Relaxed structures: Mg3HgZn2Te6

One point defect at a time was put into Mg3HgZn2Te6: Zn vacancy (site 2 of 2); Te vacancy (site 3 of 6); Mg-on-Te antisite (site 4 of 6). The perfect cell has 36 atoms. Its lattice was held, and the atoms relaxed.

Mg3HgZn2Te6 (P3m1), relaxed in N12 (VASP):
{"group": "P3m1", "cell": {"a": 4.465, "c": 22.086}, "sites": [["Hg", "1a", 0, 0, 0.8402], ["Mg", "1a", 0, 0, 0.1674], ["Mg", "1a", 0, 0, 0.4949], ["Mg", "1b", "1/3", "2/3", 0.6649], ["Te", "1a", 0, 0, 0.2938], ["Te", "1a", 0, 0, 0.6207], ["Te", "1a", 0, 0, 0.9677], ["Te", "1b", "1/3", "2/3", 0.1237], ["Te", "1b", "1/3", "2/3", 0.4511], ["Te", "1b", "1/3", "2/3", 0.7907], ["Zn", "1b", "1/3", "2/3", 0.0037], ["Zn", "1b", "1/3", "2/3", 0.3313]]}

A neutral Zn vacancy (site 2 of 2) in Mg3HgZn2Te6 (P3m1), 36-atom cell, spin-polarized, relaxed in r2SCAN (our DFT code):
{"group": "P31m", "cell": {"a": 7.772, "c": 22.24}, "sites": [["Hg", "3c", 0, 0.3342, 0.1588], ["Mg", "1a", 0, 0, 0.3359], ["Mg", "2b", "1/3", "2/3", 0.3381], ["Mg", "3c", 0, 0.3164, 0.508], ["Mg", "3c", 0, 0.3364, 0.8304], ["Te", "1a", 0, 0, 0.2089], ["Te", "1a", 0, 0, 0.5631], ["Te", "1a", 0, 0, 0.8743], ["Te", "2b", "1/3", "2/3", 0.2102], ["Te", "2b", "1/3", "2/3", 0.5452], ["Te", "2b", "1/3", "2/3", 0.877], ["Te", "3c", 0, 0.3312, 0.3804], ["Te", "3c", 0, 0.3328, 0.0323], ["Te", "3c", 0, 0.3601, 0.7053], ["Zn", "1a", 0, 0, 0.9938], ["Zn", "2b", "1/3", "2/3", 0.6631], ["Zn", "2b", "1/3", "2/3", 0.9958]]}

A neutral Zn vacancy (site 2 of 2) in Mg3HgZn2Te6 (P3m1), 36-atom cell, spin-polarized, relaxed in PBEsol (our DFT code):
{"group": "P31m", "cell": {"a": 7.715, "c": 22.123}, "sites": [["Hg", "3c", 0, 0.3353, 0.1578], ["Mg", "1a", 0, 0, 0.3347], ["Mg", "2b", "1/3", "2/3", 0.3386], ["Mg", "3c", 0, 0.3145, 0.5098], ["Mg", "3c", 0, 0.3353, 0.8281], ["Te", "1a", 0, 0, 0.2073], ["Te", "1a", 0, 0, 0.5687], ["Te", "1a", 0, 0, 0.875], ["Te", "2b", "1/3", "2/3", 0.2097], ["Te", "2b", "1/3", "2/3", 0.5472], ["Te", "2b", "1/3", "2/3", 0.8764], ["Te", "3c", 0, 0.3299, 0.3816], ["Te", "3c", 0, 0.3333, 0.0318], ["Te", "3c", 0, 0.3461, 0.7025], ["Zn", "1a", 0, 0, 0.9937], ["Zn", "2b", "1/3", "2/3", 0.6665], ["Zn", "2b", "1/3", "2/3", 0.9947]]}

A neutral Zn vacancy (site 2 of 2) in Mg3HgZn2Te6 (P3m1), 36-atom cell, spin-polarized, relaxed in N12 (VASP):
{"group": "P31m", "cell": {"a": 7.734, "c": 22.086}, "sites": [["Hg", "3c", 0, 0.3347, 0.1586], ["Mg", "1a", 0, 0, 0.3363], ["Mg", "2b", "1/3", "2/3", 0.3394], ["Mg", "3c", 0, 0.3172, 0.5092], ["Mg", "3c", 0, 0.336, 0.8291], ["Te", "1a", 0, 0, 0.2091], ["Te", "1a", 0, 0, 0.5633], ["Te", "1a", 0, 0, 0.8736], ["Te", "2b", "1/3", "2/3", 0.2109], ["Te", "2b", "1/3", "2/3", 0.5461], ["Te", "2b", "1/3", "2/3", 0.8756], ["Te", "3c", 0, 0.3309, 0.3811], ["Te", "3c", 0, 0.3331, 0.0316], ["Te", "3c", 0, 0.3533, 0.7043], ["Zn", "1a", 0, 0, 0.993], ["Zn", "2b", "1/3", "2/3", 0.6654], ["Zn", "2b", "1/3", "2/3", 0.9944]]}

A neutral Te vacancy (site 3 of 6) in Mg3HgZn2Te6 (P3m1), 36-atom cell, relaxed in r2SCAN (our DFT code):
{"group": "P31m", "cell": {"a": 7.772, "c": 22.24}, "sites": [["Hg", "3c", 0, 0.3396, 0.1612], ["Mg", "1a", 0, 0, 0.3346], ["Mg", "2b", "1/3", "2/3", 0.345], ["Mg", "3c", 0, 0.298, 0.5171], ["Mg", "3c", 0, 0.328, 0.826], ["Te", "1a", 0, 0, 0.2086], ["Te", "1a", 0, 0, 0.8761], ["Te", "2b", "1/3", "2/3", 0.2159], ["Te", "2b", "1/3", "2/3", 0.5479], ["Te", "2b", "1/3", "2/3", 0.8716], ["Te", "3c", 0, 0.3215, 0.6976], ["Te", "3c", 0, 0.3232, 0.3889], ["Te", "3c", 0, 0.3357, 0.0328], ["Zn", "1a", 0, 0, 0.6303], ["Zn", "1a", 0, 0, 0.9967], ["Zn", "2b", "1/3", "2/3", 0.668], ["Zn", "2b", "1/3", "2/3", 0.993]]}

A neutral Te vacancy (site 3 of 6) in Mg3HgZn2Te6 (P3m1), 36-atom cell, relaxed in PBEsol (our DFT code):
{"group": "P31m", "cell": {"a": 7.715, "c": 22.123}, "sites": [["Hg", "3c", 0, 0.3407, 0.1612], ["Mg", "1a", 0, 0, 0.3334], ["Mg", "2b", "1/3", "2/3", 0.346], ["Mg", "3c", 0, 0.2873, 0.519], ["Mg", "3c", 0, 0.3271, 0.8254], ["Te", "1a", 0, 0, 0.2069], ["Te", "1a", 0, 0, 0.8771], ["Te", "2b", "1/3", "2/3", 0.2156], ["Te", "2b", "1/3", "2/3", 0.5466], ["Te", "2b", "1/3", "2/3", 0.8718], ["Te", "3c", 0, 0.3205, 0.6961], ["Te", "3c", 0, 0.3213, 0.3901], ["Te", "3c", 0, 0.3362, 0.0329], ["Zn", "1a", 0, 0, 0.6328], ["Zn", "1a", 0, 0, 0.9978], ["Zn", "2b", "1/3", "2/3", 0.6659], ["Zn", "2b", "1/3", "2/3", 0.9932]]}

A neutral Te vacancy (site 3 of 6) in Mg3HgZn2Te6 (P3m1), 36-atom cell, relaxed in N12 (VASP):
{"group": "P31m", "cell": {"a": 7.734, "c": 22.086}, "sites": [["Hg", "3c", 0, 0.3404, 0.1622], ["Mg", "1a", 0, 0, 0.3343], ["Mg", "2b", "1/3", "2/3", 0.3471], ["Mg", "3c", 0, 0.2878, 0.5175], ["Mg", "3c", 0, 0.3285, 0.8259], ["Te", "1a", 0, 0, 0.2085], ["Te", "1a", 0, 0, 0.8749], ["Te", "2b", "1/3", "2/3", 0.2169], ["Te", "2b", "1/3", "2/3", 0.5451], ["Te", "2b", "1/3", "2/3", 0.8709], ["Te", "3c", 0, 0.3215, 0.3892], ["Te", "3c", 0, 0.324, 0.6968], ["Te", "3c", 0, 0.3357, 0.0326], ["Zn", "1a", 0, 0, 0.638], ["Zn", "1a", 0, 0, 0.9964], ["Zn", "2b", "1/3", "2/3", 0.6643], ["Zn", "2b", "1/3", "2/3", 0.993]]}

A neutral Mg-on-Te antisite (site 4 of 6) in Mg3HgZn2Te6 (P3m1), 36-atom cell, relaxed in r2SCAN (our DFT code):
{"group": "P31m", "cell": {"a": 7.772, "c": 22.24}, "sites": [["Hg", "1a", 0, 0, 0.1531], ["Hg", "2b", "1/3", "2/3", 0.1617], ["Mg", "1a", 0, 0, 0.4205], ["Mg", "1a", 0, 0, 0.5745], ["Mg", "1a", 0, 0, 0.8323], ["Mg", "2b", "1/3", "2/3", 0.4948], ["Mg", "2b", "1/3", "2/3", 0.8303], ["Mg", "3c", 0, 0.6932, 0.3341], ["Te", "1a", 0, 0, 0.0273], ["Te", "1a", 0, 0, 0.701], ["Te", "2b", "1/3", "2/3", 0.0318], ["Te", "2b", "1/3", "2/3", 0.372], ["Te", "2b", "1/3", "2/3", 0.7032], ["Te", "3c", 0, 0.663, 0.5427], ["Te", "3c", 0, 0.6659, 0.8734], ["Te", "3c", 0, 0.6738, 0.2079], ["Zn", "3c", 0, 0.6511, 0.6649], ["Zn", "3c", 0, 0.6633, 0.995]]}

A neutral Mg-on-Te antisite (site 4 of 6) in Mg3HgZn2Te6 (P3m1), 36-atom cell, relaxed in PBEsol (our DFT code):
{"group": "P31m", "cell": {"a": 7.715, "c": 22.123}, "sites": [["Hg", "1a", 0, 0, 0.1511], ["Hg", "2b", "1/3", "2/3", 0.1637], ["Mg", "1a", 0, 0, 0.4306], ["Mg", "1a", 0, 0, 0.5785], ["Mg", "1a", 0, 0, 0.8361], ["Mg", "2b", "1/3", "2/3", 0.4913], ["Mg", "2b", "1/3", "2/3", 0.8284], ["Mg", "3c", 0, 0.7076, 0.3355], ["Te", "1a", 0, 0, 0.026], ["Te", "1a", 0, 0, 0.7031], ["Te", "2b", "1/3", "2/3", 0.0338], ["Te", "2b", "1/3", "2/3", 0.3687], ["Te", "2b", "1/3", "2/3", 0.7005], ["Te", "3c", 0, 0.6625, 0.8745], ["Te", "3c", 0, 0.667, 0.5398], ["Te", "3c", 0, 0.677, 0.2082], ["Zn", "3c", 0, 0.6542, 0.6631], ["Zn", "3c", 0, 0.661, 0.9962]]}

A neutral Mg-on-Te antisite (site 4 of 6) in Mg3HgZn2Te6 (P3m1), 36-atom cell, relaxed in N12 (VASP):
{"group": "P31m", "cell": {"a": 7.734, "c": 22.086}, "sites": [["Hg", "1a", 0, 0, 0.1519], ["Hg", "2b", "1/3", "2/3", 0.1665], ["Mg", "1a", 0, 0, 0.4346], ["Mg", "1a", 0, 0, 0.5796], ["Mg", "1a", 0, 0, 0.838], ["Mg", "2b", "1/3", "2/3", 0.4909], ["Mg", "2b", "1/3", "2/3", 0.8267], ["Mg", "3c", 0, 0.7116, 0.3382], ["Te", "1a", 0, 0, 0.0254], ["Te", "1a", 0, 0, 0.7027], ["Te", "2b", "1/3", "2/3", 0.0339], ["Te", "2b", "1/3", "2/3", 0.3694], ["Te", "2b", "1/3", "2/3", 0.699], ["Te", "3c", 0, 0.6614, 0.8722], ["Te", "3c", 0, 0.6712, 0.5371], ["Te", "3c", 0, 0.6787, 0.2109], ["Zn", "3c", 0, 0.6553, 0.6613], ["Zn", "3c", 0, 0.6597, 0.9953]]}

A neutral Mg-on-Te antisite (site 4 of 6) in Mg3HgZn2Te6 (P3m1), 36-atom cell, relaxed in LDA (CP2K):
{"group": "P31m", "cell": {"a": 7.67, "c": 22.047}, "sites": [["Hg", "1a", 0, 0, 0.152], ["Hg", "2b", "1/3", "2/3", 0.1617], ["Mg", "1a", 0, 0, 0.4246], ["Mg", "1a", 0, 0, 0.5726], ["Mg", "1a", 0, 0, 0.8351], ["Mg", "2b", "1/3", "2/3", 0.4918], ["Mg", "2b", "1/3", "2/3", 0.8282], ["Mg", "3c", 0, 0.7062, 0.3347], ["Te", "1a", 0, 0, 0.0267], ["Te", "1a", 0, 0, 0.7013], ["Te", "2b", "1/3", "2/3", 0.033], ["Te", "2b", "1/3", "2/3", 0.3692], ["Te", "2b", "1/3", "2/3", 0.7016], ["Te", "3c", 0, 0.6589, 0.5433], ["Te", "3c", 0, 0.663, 0.8752], ["Te", "3c", 0, 0.675, 0.2075], ["Zn", "3c", 0, 0.6546, 0.6651], ["Zn", "3c", 0, 0.6624, 0.9964]]}
